Relaxed structures: MoTe2

In a sheet of MoTe2, a fraction x of the Mo atoms was replaced by W. Every composition used one cell of 12 atoms with 4 of these sites, and the atoms and the in-plane lattice relaxed.

A sheet of Mo3WTe8, relaxed in PBEsol:
12
Lattice="6.9861 0 0 -3.4931 6.0502 0 0 0 16.6553" pbc="T T F"
Te 1.75 1.006 6.523
Te 5.236 1.006 6.523
Te 0 4.038 6.523
Te 3.493 4.033 6.524
W 0 2.017 8.328
Mo 3.493 2.019 8.328
Mo -1.748 5.041 8.328
Mo 1.748 5.041 8.328
Te 1.75 1.006 10.132
Te 5.236 1.006 10.132
Te 0 4.038 10.132
Te 3.493 4.033 10.131
